Relaxed structures: Al3B4P5As2

Biaxial strain was applied to Al3B4P5As2 in the (010) plane. Positive strain is tensile. Indices refer to the conventional cell of the ordered crystal (Imm2). On the tetragonal axes of the simpler crystal in which P and As aren't told apart, (010) is of the type {100}. The atoms and the rest of the lattice relaxed, so that the only stress is the imposed one.

Al3B4P5As2 (Imm2), relaxed in PBEsol (VASP):
{"group": "Imm2", "cell": {"a": 3.471, "b": 3.495, "c": 36.033}, "sites": [["Al", "2b", 0, 0.5, 0.2715], ["Al", "2b", 0, 0.5, 0.4375], ["Al", "2b", 0, 0.5, 0.8545], ["As", "2a", 0, 0, 0.5481], ["As", "2a", 0, 0, 0.9833], ["B", "2b", 0, 0.5, 0.0152], ["B", "2b", 0, 0.5, 0.1401], ["B", "2b", 0, 0.5, 0.5808], ["B", "2b", 0, 0.5, 0.6997], ["P", "2a", 0, 0, 0.1104], ["P", "2a", 0, 0, 0.2294], ["P", "2a", 0, 0, 0.3964], ["P", "2a", 0, 0, 0.6699], ["P", "2a", 0, 0, 0.8133]]}

Al3B4P5As2 (Imm2), relaxed in rMS-RPBEl (VASP):
{"group": "Imm2", "cell": {"a": 3.507, "b": 3.517, "c": 36.291}, "sites": [["Al", "2b", 0, 0.5, 0.2724], ["Al", "2b", 0, 0.5, 0.4374], ["Al", "2b", 0, 0.5, 0.8549], ["As", "2a", 0, 0, 0.5472], ["As", "2a", 0, 0, 0.9823], ["B", "2b", 0, 0.5, 0.0146], ["B", "2b", 0, 0.5, 0.1401], ["B", "2b", 0, 0.5, 0.5802], ["B", "2b", 0, 0.5, 0.7004], ["P", "2a", 0, 0, 0.1099], ["P", "2a", 0, 0, 0.2304], ["P", "2a", 0, 0, 0.3963], ["P", "2a", 0, 0, 0.6703], ["P", "2a", 0, 0, 0.8137]]}

Al3B4P5As2 (Imm2), -1.5% biaxial strain in the (010) plane, relaxed in r2SCAN (VASP):
{"group": "Imm2", "cell": {"a": 3.438, "b": 3.528, "c": 35.531}, "sites": [["Al", "2a", 0, 0, 0.2721], ["Al", "2a", 0, 0, 0.437], ["Al", "2a", 0, 0, 0.8545], ["As", "2b", 0, 0.5, 0.5474], ["As", "2b", 0, 0.5, 0.9825], ["B", "2a", 0, 0, 0.0144], ["B", "2a", 0, 0, 0.1401], ["B", "2a", 0, 0, 0.5801], ["B", "2a", 0, 0, 0.7003], ["P", "2b", 0, 0.5, 0.1101], ["P", "2b", 0, 0.5, 0.2306], ["P", "2b", 0, 0.5, 0.3966], ["P", "2b", 0, 0.5, 0.6703], ["P", "2b", 0, 0.5, 0.814]]}

Al3B4P5As2 (Imm2), -1.5% biaxial strain in the (010) plane, relaxed in PBEsol (VASP):
{"group": "Imm2", "cell": {"a": 3.419, "b": 3.528, "c": 35.493}, "sites": [["Al", "2a", 0, 0, 0.271], ["Al", "2a", 0, 0, 0.4372], ["Al", "2a", 0, 0, 0.8541], ["As", "2b", 0, 0.5, 0.5485], ["As", "2b", 0, 0.5, 0.9838], ["B", "2a", 0, 0, 0.0153], ["B", "2a", 0, 0, 0.1399], ["B", "2a", 0, 0, 0.5808], ["B", "2a", 0, 0, 0.6993], ["P", "2b", 0, 0.5, 0.1106], ["P", "2b", 0, 0.5, 0.2294], ["P", "2b", 0, 0.5, 0.3968], ["P", "2b", 0, 0.5, 0.6699], ["P", "2b", 0, 0.5, 0.8135]]}

Al3B4P5As2 (Imm2), -1.5% biaxial strain in the (010) plane, relaxed in rMS-RPBEl (VASP):
{"group": "Imm2", "cell": {"a": 3.455, "b": 3.546, "c": 35.744}, "sites": [["Al", "2b", 0, 0.5, 0.2718], ["Al", "2b", 0, 0.5, 0.4371], ["Al", "2b", 0, 0.5, 0.8545], ["As", "2a", 0, 0, 0.5476], ["As", "2a", 0, 0, 0.9828], ["B", "2b", 0, 0.5, 0.0147], ["B", "2b", 0, 0.5, 0.14], ["B", "2b", 0, 0.5, 0.5803], ["B", "2b", 0, 0.5, 0.7], ["P", "2a", 0, 0, 0.1102], ["P", "2a", 0, 0, 0.2303], ["P", "2a", 0, 0, 0.3966], ["P", "2a", 0, 0, 0.6702], ["P", "2a", 0, 0, 0.8138]]}

Al3B4P5As2 (Imm2), -0.75% biaxial strain in the (010) plane, relaxed in r2SCAN (VASP):
{"group": "Imm2", "cell": {"a": 3.464, "b": 3.514, "c": 35.802}, "sites": [["Al", "2b", 0, 0.5, 0.2722], ["Al", "2b", 0, 0.5, 0.4371], ["Al", "2b", 0, 0.5, 0.8547], ["As", "2a", 0, 0, 0.5473], ["As", "2a", 0, 0, 0.9823], ["B", "2b", 0, 0.5, 0.0145], ["B", "2b", 0, 0.5, 0.1401], ["B", "2b", 0, 0.5, 0.5802], ["B", "2b", 0, 0.5, 0.7004], ["P", "2a", 0, 0, 0.1101], ["P", "2a", 0, 0, 0.2306], ["P", "2a", 0, 0, 0.3964], ["P", "2a", 0, 0, 0.6703], ["P", "2a", 0, 0, 0.8139]]}

Al3B4P5As2 (Imm2), -0.75% biaxial strain in the (010) plane, relaxed in PBEsol (VASP):
{"group": "Imm2", "cell": {"a": 3.445, "b": 3.509, "c": 35.763}, "sites": [["Al", "2a", 0, 0, 0.2713], ["Al", "2a", 0, 0, 0.4374], ["Al", "2a", 0, 0, 0.8543], ["As", "2b", 0, 0.5, 0.5482], ["As", "2b", 0, 0.5, 0.9834], ["B", "2a", 0, 0, 0.0152], ["B", "2a", 0, 0, 0.14], ["B", "2a", 0, 0, 0.5807], ["B", "2a", 0, 0, 0.6996], ["P", "2b", 0, 0.5, 0.1104], ["P", "2b", 0, 0.5, 0.2294], ["P", "2b", 0, 0.5, 0.3966], ["P", "2b", 0, 0.5, 0.6699], ["P", "2b", 0, 0.5, 0.8134]]}

Al3B4P5As2 (Imm2), -0.75% biaxial strain in the (010) plane, relaxed in rMS-RPBEl (VASP):
{"group": "Imm2", "cell": {"a": 3.481, "b": 3.532, "c": 36.016}, "sites": [["Al", "2a", 0, 0, 0.272], ["Al", "2a", 0, 0, 0.4372], ["Al", "2a", 0, 0, 0.8546], ["As", "2b", 0, 0.5, 0.5475], ["As", "2b", 0, 0.5, 0.9826], ["B", "2a", 0, 0, 0.0147], ["B", "2a", 0, 0, 0.1401], ["B", "2a", 0, 0, 0.5803], ["B", "2a", 0, 0, 0.7001], ["P", "2b", 0, 0.5, 0.1101], ["P", "2b", 0, 0.5, 0.2303], ["P", "2b", 0, 0.5, 0.3964], ["P", "2b", 0, 0.5, 0.6702], ["P", "2b", 0, 0.5, 0.8137]]}

Al3B4P5As2 (Imm2), +0.75% biaxial strain in the (010) plane, relaxed in r2SCAN (VASP):
{"group": "Imm2", "cell": {"a": 3.489, "b": 3.517, "c": 36.343}, "sites": [["Al", "2b", 0, 0.5, 0.145], ["Al", "2b", 0, 0.5, 0.5627], ["Al", "2b", 0, 0.5, 0.7272], ["As", "2a", 0, 0, 0.5181], ["As", "2a", 0, 0, 0.9531], ["B", "2b", 0, 0.5, 0.2993], ["B", "2b", 0, 0.5, 0.42], ["B", "2b", 0, 0.5, 0.8598], ["B", "2b", 0, 0.5, 0.9856], ["P", "2a", 0, 0, 0.1039], ["P", "2a", 0, 0, 0.2693], ["P", "2a", 0, 0, 0.3901], ["P", "2a", 0, 0, 0.6863], ["P", "2a", 0, 0, 0.8296]]}

Al3B4P5As2 (Imm2), +0.75% biaxial strain in the (010) plane, relaxed in PBEsol (VASP):
{"group": "Imm2", "cell": {"a": 3.481, "b": 3.497, "c": 36.303}, "sites": [["Al", "2a", 0, 0, 0.1453], ["Al", "2a", 0, 0, 0.5624], ["Al", "2a", 0, 0, 0.7282], ["As", "2b", 0, 0.5, 0.517], ["As", "2b", 0, 0.5, 0.9522], ["B", "2a", 0, 0, 0.3001], ["B", "2a", 0, 0, 0.4193], ["B", "2a", 0, 0, 0.8599], ["B", "2a", 0, 0, 0.9848], ["P", "2b", 0, 0.5, 0.1037], ["P", "2b", 0, 0.5, 0.2704], ["P", "2b", 0, 0.5, 0.3898], ["P", "2b", 0, 0.5, 0.6867], ["P", "2b", 0, 0.5, 0.83]]}

Al3B4P5As2 (Imm2), +0.75% biaxial strain in the (010) plane, relaxed in rMS-RPBEl (VASP):
{"group": "Imm2", "cell": {"a": 3.507, "b": 3.534, "c": 36.561}, "sites": [["Al", "2a", 0, 0, 0.145], ["Al", "2a", 0, 0, 0.5626], ["Al", "2a", 0, 0, 0.7275], ["As", "2b", 0, 0.5, 0.5179], ["As", "2b", 0, 0.5, 0.9529], ["B", "2a", 0, 0, 0.2995], ["B", "2a", 0, 0, 0.4198], ["B", "2a", 0, 0, 0.8598], ["B", "2a", 0, 0, 0.9854], ["P", "2b", 0, 0.5, 0.1039], ["P", "2b", 0, 0.5, 0.2695], ["P", "2b", 0, 0.5, 0.3901], ["P", "2b", 0, 0.5, 0.6864], ["P", "2b", 0, 0.5, 0.8297]]}

Al3B4P5As2 (Imm2), +1.5% biaxial strain in the (010) plane, relaxed in r2SCAN (VASP):
{"group": "Imm2", "cell": {"a": 3.479, "b": 3.543, "c": 36.613}, "sites": [["Al", "2b", 0, 0.5, 0.1449], ["Al", "2b", 0, 0.5, 0.5626], ["Al", "2b", 0, 0.5, 0.7271], ["As", "2a", 0, 0, 0.5183], ["As", "2a", 0, 0, 0.9531], ["B", "2b", 0, 0.5, 0.2992], ["B", "2b", 0, 0.5, 0.42], ["B", "2b", 0, 0.5, 0.8597], ["B", "2b", 0, 0.5, 0.9857], ["P", "2a", 0, 0, 0.104], ["P", "2a", 0, 0, 0.2693], ["P", "2a", 0, 0, 0.3901], ["P", "2a", 0, 0, 0.6864], ["P", "2a", 0, 0, 0.8296]]}

Al3B4P5As2 (Imm2), +1.5% biaxial strain in the (010) plane, relaxed in PBEsol (VASP):
{"group": "Imm2", "cell": {"a": 3.469, "b": 3.523, "c": 36.574}, "sites": [["Al", "2b", 0, 0.5, 0.1452], ["Al", "2b", 0, 0.5, 0.5623], ["Al", "2b", 0, 0.5, 0.728], ["As", "2a", 0, 0, 0.5172], ["As", "2a", 0, 0, 0.9523], ["B", "2b", 0, 0.5, 0.3], ["B", "2b", 0, 0.5, 0.4193], ["B", "2b", 0, 0.5, 0.8598], ["B", "2b", 0, 0.5, 0.9848], ["P", "2a", 0, 0, 0.1039], ["P", "2a", 0, 0, 0.2704], ["P", "2a", 0, 0, 0.3899], ["P", "2a", 0, 0, 0.6868], ["P", "2a", 0, 0, 0.83]]}

Al3B4P5As2 (Imm2), +1.5% biaxial strain in the (010) plane, relaxed in rMS-RPBEl (VASP):
{"group": "Imm2", "cell": {"a": 3.497, "b": 3.56, "c": 36.833}, "sites": [["Al", "2b", 0, 0.5, 0.1449], ["Al", "2b", 0, 0.5, 0.5625], ["Al", "2b", 0, 0.5, 0.7273], ["As", "2a", 0, 0, 0.518], ["As", "2a", 0, 0, 0.953], ["B", "2b", 0, 0.5, 0.2995], ["B", "2b", 0, 0.5, 0.4198], ["B", "2b", 0, 0.5, 0.8598], ["B", "2b", 0, 0.5, 0.9854], ["P", "2a", 0, 0, 0.104], ["P", "2a", 0, 0, 0.2695], ["P", "2a", 0, 0, 0.3901], ["P", "2a", 0, 0, 0.6865], ["P", "2a", 0, 0, 0.8297]]}

Al3B4P5As2 (Imm2), +1.5% biaxial strain in the (010) plane, other dimensions held, relaxed in r2SCAN (VASP):
{"group": "Imm2", "cell": {"a": 3.5, "b": 3.543, "c": 36.613}, "sites": [["Al", "2b", 0, 0.5, 0.1449], ["Al", "2b", 0, 0.5, 0.5627], ["Al", "2b", 0, 0.5, 0.7271], ["As", "2a", 0, 0, 0.5183], ["As", "2a", 0, 0, 0.9531], ["B", "2b", 0, 0.5, 0.2992], ["B", "2b", 0, 0.5, 0.4201], ["B", "2b", 0, 0.5, 0.8598], ["B", "2b", 0, 0.5, 0.9857], ["P", "2a", 0, 0, 0.104], ["P", "2a", 0, 0, 0.2692], ["P", "2a", 0, 0, 0.3901], ["P", "2a", 0, 0, 0.6863], ["P", "2a", 0, 0, 0.8295]]}

Al3B4P5As2 (Imm2), +1.5% biaxial strain in the (010) plane, other dimensions held, relaxed in PBEsol (VASP):
{"group": "Imm2", "cell": {"a": 3.495, "b": 3.523, "c": 36.574}, "sites": [["Al", "2b", 0, 0.5, 0.1452], ["Al", "2b", 0, 0.5, 0.5624], ["Al", "2b", 0, 0.5, 0.728], ["As", "2a", 0, 0, 0.5172], ["As", "2a", 0, 0, 0.9523], ["B", "2b", 0, 0.5, 0.3], ["B", "2b", 0, 0.5, 0.4194], ["B", "2b", 0, 0.5, 0.8598], ["B", "2b", 0, 0.5, 0.9849], ["P", "2a", 0, 0, 0.1038], ["P", "2a", 0, 0, 0.2703], ["P", "2a", 0, 0, 0.3899], ["P", "2a", 0, 0, 0.6867], ["P", "2a", 0, 0, 0.83]]}

Al3B4P5As2 (Imm2), +1.5% biaxial strain in the (010) plane, other dimensions held, relaxed in rMS-RPBEl (VASP):
{"group": "Imm2", "cell": {"a": 3.518, "b": 3.56, "c": 36.833}, "sites": [["Al", "2a", 0, 0, 0.145], ["Al", "2a", 0, 0, 0.5626], ["Al", "2a", 0, 0, 0.7273], ["As", "2b", 0, 0.5, 0.518], ["As", "2b", 0, 0.5, 0.953], ["B", "2a", 0, 0, 0.2994], ["B", "2a", 0, 0, 0.4199], ["B", "2a", 0, 0, 0.8598], ["B", "2a", 0, 0, 0.9855], ["P", "2b", 0, 0.5, 0.1039], ["P", "2b", 0, 0.5, 0.2694], ["P", "2b", 0, 0.5, 0.3901], ["P", "2b", 0, 0.5, 0.6864], ["P", "2b", 0, 0.5, 0.8297]]}
